Relaxed structures: SrCaNCl

The crystal structure of SrCaNCl was changed from P63mc to R3m, P-6m2 or R-3m. The composition was held, and the atoms and the lattice relaxed within each structure's symmetry.

SrCaNCl (R3m), relaxed in r2SCAN:
{"group": "R3m", "cell": {"a": 3.763, "c": 20.459}, "sites": [["Ca", "3a", 0, 0, 0.5484], ["Cl", "3a", 0, 0, 0.7824], ["N", "3a", 0, 0, 0.2736], ["Sr", "3a", 0, 0, 0.0073]]}

SrCaNCl (R3m), relaxed in r2SCAN+D4:
{"group": "R3m", "cell": {"a": 3.753, "c": 20.391}, "sites": [["Ca", "3a", 0, 0, 0.4517], ["Cl", "3a", 0, 0, 0.2176], ["N", "3a", 0, 0, 0.7264], ["Sr", "3a", 0, 0, 0.9926]]}

SrCaNCl (P-6m2), relaxed in PBEsol:
{"group": "P-6m2", "cell": {"a": 3.719, "c": 13.618}, "sites": [["Ca", "2h", "1/3", "2/3", 0.1495], ["Cl", "1a", 0, 0, 0], ["Cl", "1d", "1/3", "2/3", 0.5], ["N", "2i", "2/3", "1/3", 0.2374], ["Sr", "2g", 0, 0, 0.3378]]}

SrCaNCl (P-6m2), relaxed in r2SCAN+D4:
{"group": "P-6m2", "cell": {"a": 3.745, "c": 13.68}, "sites": [["Ca", "2h", "1/3", "2/3", 0.1495], ["Cl", "1a", 0, 0, 0], ["Cl", "1d", "1/3", "2/3", 0.5], ["N", "2i", "2/3", "1/3", 0.2372], ["Sr", "2g", 0, 0, 0.3373]]}

SrCaNCl (R-3m), relaxed in r2SCAN:
{"group": "R-3m", "cell": {"a": 3.763, "c": 40.922}, "sites": [["Ca", "6c", 0, 0, 0.383], ["Cl", "3a", 0, 0, 0], ["Cl", "3b", 0, 0, 0.5], ["N", "6c", 0, 0, 0.2544], ["Sr", "6c", 0, 0, 0.1124]]}

SrCaNCl (R-3m), relaxed in PBEsol:
{"group": "R-3m", "cell": {"a": 3.726, "c": 40.594}, "sites": [["Ca", "6c", 0, 0, 0.3829], ["Cl", "3a", 0, 0, 0], ["Cl", "3b", 0, 0, 0.5], ["N", "6c", 0, 0, 0.2543], ["Sr", "6c", 0, 0, 0.1126]]}

SrCaNCl (R-3m), relaxed in r2SCAN+D4:
{"group": "R-3m", "cell": {"a": 3.753, "c": 40.786}, "sites": [["Ca", "6c", 0, 0, 0.3829], ["Cl", "3a", 0, 0, 0], ["Cl", "3b", 0, 0, 0.5], ["N", "6c", 0, 0, 0.2544], ["Sr", "6c", 0, 0, 0.1125]]}
